Relaxed structures: Cu2InSn

In Cu2InSn, a fraction x of the Sn atoms was replaced by Sb. Every composition used one cell of 8 atoms with 2 of these sites, and the atoms and the lattice relaxed.

Cu2InSn (Pmc21), relaxed in PBEsol (our DFT code):
{"group": "Pmc2_1", "cell": {"a": 4.067, "b": 5.23, "c": 6.548}, "sites": [["Cu", "2a", 0, 0.1137, 0.0018], ["Cu", "2b", 0.5, 0.3778, 0.06], ["In", "2a", 0, 0.3765, 0.3626], ["Sn", "2b", 0.5, 0.1349, 0.6928]]}

Cu2InSn (Pmc21), relaxed in GAM (VASP) (doubtful: it relaxed to a cell whose proportions differ from the given one's by over 8%):
{"group": "Pmc2_1", "cell": {"a": 4.336, "b": 5.491, "c": 6.281}, "sites": [["Cu", "2a", 0, 0.1129, 0.987], ["Cu", "2b", 0.5, 0.3768, 0.0751], ["In", "2a", 0, 0.387, 0.3687], ["Sn", "2b", 0.5, 0.1241, 0.6864]]}

Cu2InSn (Pmc21), relaxed in HSE06 (our DFT code):
{"group": "Pmc2_1", "cell": {"a": 4.121, "b": 5.342, "c": 6.601}, "sites": [["Cu", "2a", 0, 0.112, 0.0023], ["Cu", "2b", 0.5, 0.3758, 0.06], ["In", "2a", 0, 0.3792, 0.3639], ["Sn", "2b", 0.5, 0.1367, 0.691]]}

Cu2InSn (Pmc21), relaxed in HSEsol+SOC (our DFT code):
{"group": "Pmc2_1", "cell": {"a": 4.058, "b": 5.265, "c": 6.521}, "sites": [["Cu", "2a", 0, 0.1127, 0.0021], ["Cu", "2b", 0.5, 0.3768, 0.0599], ["In", "2a", 0, 0.3781, 0.3636], ["Sn", "2b", 0.5, 0.1358, 0.6916]]}

Cu4In2SnSb (Pm), relaxed in GAM (VASP):
{"group": "Pm", "cell": {"a": 5.466, "b": 4.27, "c": 6.46, "beta": 90.02}, "sites": [["Cu", "1a", 0.1115, 0, 0.9903], ["Cu", "1a", 0.8882, 0, 0.4901], ["Cu", "1b", 0.3743, 0.5, 0.0712], ["Cu", "1b", 0.6237, 0.5, 0.5733], ["In", "1a", 0.3891, 0, 0.3619], ["In", "1a", 0.6139, 0, 0.8663], ["Sb", "1b", 0.1272, 0.5, 0.6903], ["Sn", "1b", 0.8721, 0.5, 0.1912]]}

Cu4In2SnSb (Pm), relaxed in HSE06 (our DFT code):
{"group": "Pm", "cell": {"a": 5.268, "b": 4.166, "c": 6.694, "beta": 90.21}, "sites": [["Cu", "1a", 0.1103, 0, 0.9938], ["Cu", "1a", 0.8892, 0, 0.4909], ["Cu", "1b", 0.3706, 0.5, 0.944], ["Cu", "1b", 0.6248, 0.5, 0.442], ["In", "1a", 0.3835, 0, 0.6417], ["In", "1a", 0.622, 0, 0.1331], ["Sb", "1b", 0.1387, 0.5, 0.3119], ["Sn", "1b", 0.8609, 0.5, 0.8082]]}

Cu4In2SnSb (Pm), relaxed in HSEsol+SOC (our DFT code):
{"group": "Pm", "cell": {"a": 5.206, "b": 4.101, "c": 6.6, "beta": 90.19}, "sites": [["Cu", "1a", 0.1114, 0, 0.9941], ["Cu", "1a", 0.8877, 0, 0.4927], ["Cu", "1b", 0.3723, 0.5, 0.943], ["Cu", "1b", 0.6234, 0.5, 0.4422], ["In", "1a", 0.3821, 0, 0.6416], ["In", "1a", 0.623, 0, 0.133], ["Sb", "1b", 0.1381, 0.5, 0.311], ["Sn", "1b", 0.862, 0.5, 0.8079]]}

Cu2InSb (Pmc21), relaxed in GAM (VASP) (doubtful: it relaxed to a cell whose proportions differ from the given one's by over 8%):
{"group": "Pmc2_1", "cell": {"a": 4.306, "b": 5.462, "c": 6.462}, "sites": [["Cu", "2a", 0, 0.1089, 0.9918], ["Cu", "2b", 0.5, 0.3717, 0.0721], ["In", "2a", 0, 0.3909, 0.3629], ["Sb", "2b", 0.5, 0.1324, 0.6903]]}

Cu2InSb (Pmc21), relaxed in r2SCAN (our DFT code) (doubtful: it relaxed to a cell whose proportions differ from the given one's by over 8%):
{"group": "Pmc2_1", "cell": {"a": 4.373, "b": 4.971, "c": 7.051}, "sites": [["Cu", "2a", 0, 0.1042, 0.0642], ["Cu", "2b", 0.5, 0.3361, 0.0141], ["In", "2a", 0, 0.3986, 0.3774], ["Sb", "2b", 0.5, 0.1647, 0.6615]]}

Cu2InSb (Pmc21), relaxed in HSE06 (our DFT code):
{"group": "Pmc2_1", "cell": {"a": 4.262, "b": 5.189, "c": 6.79}, "sites": [["Cu", "2a", 0, 0.1018, 0.0257], ["Cu", "2b", 0.5, 0.3587, 0.0465], ["In", "2a", 0, 0.3885, 0.3634], ["Sb", "2b", 0.5, 0.1521, 0.6815]]}
